Relaxed structures: CuCr2O4

Biaxial strain was applied to CuCr2O4 in the (111) plane. Positive strain is tensile. The atoms and the rest of the lattice relaxed, so that the only stress is the imposed one.

CuCr2O4 (Fd-3m), spin-polarized, relaxed in PBE (VASP):
{"group": "Fd-3m", "origin": 2, "cell": {"a": 8.371}, "sites": [["Cr", "16d", 0, 0, 0.5], ["Cu", "8a", 0.125, 0.125, 0.125], ["O", "32e", 0.0139, 0.0139, 0.7361]]}

CuCr2O4 (Fd-3m), -0.75% biaxial strain in the (111) plane, spin-polarized, relaxed in PBE (VASP):
{"group": "R-3m", "cell": {"a": 5.875, "c": 14.605}, "sites": [["Cr", "3a", 0, 0, 0], ["Cr", "9d", 0, 0.5, 0.5], ["Cu", "6c", 0, 0, 0.3735], ["O", "6c", 0, 0, 0.236], ["O", "18h", 0.0363, 0.5181, 0.7547]]}

CuCr2O4 (Fd-3m), +0.75% biaxial strain in the (111) plane, spin-polarized, relaxed in PBE (VASP):
{"group": "R-3m", "cell": {"a": 5.964, "c": 14.398}, "sites": [["Cr", "3b", 0, 0, 0.5], ["Cr", "9e", 0, 0.5, 0], ["Cu", "6c", 0, 0, 0.1237], ["O", "6c", 0, 0, 0.2639], ["O", "18h", 0.0379, 0.5189, 0.2546]]}

CuCr2O4 (Fd-3m), +1.5% biaxial strain in the (111) plane, spin-polarized, relaxed in PBE (VASP):
{"group": "R-3m", "cell": {"a": 6.008, "c": 14.296}, "sites": [["Cr", "3a", 0, 0, 0], ["Cr", "9d", 0, 0.5, 0.5], ["Cu", "6c", 0, 0, 0.3775], ["O", "6c", 0, 0, 0.2363], ["O", "18h", 0.0387, 0.5193, 0.7546]]}

CuCr2O4 (Fd-3m), +1.5% biaxial strain in the (111) plane, other dimensions held, spin-polarized, relaxed in PBE (VASP):
{"group": "R-3m", "cell": {"a": 6.008, "c": 14.5}, "sites": [["Cr", "3a", 0, 0, 0], ["Cr", "9d", 0, 0.5, 0.5], ["Cu", "6c", 0, 0, 0.3762], ["O", "6c", 0, 0, 0.2357], ["O", "18h", 0.0393, 0.5196, 0.7548]]}
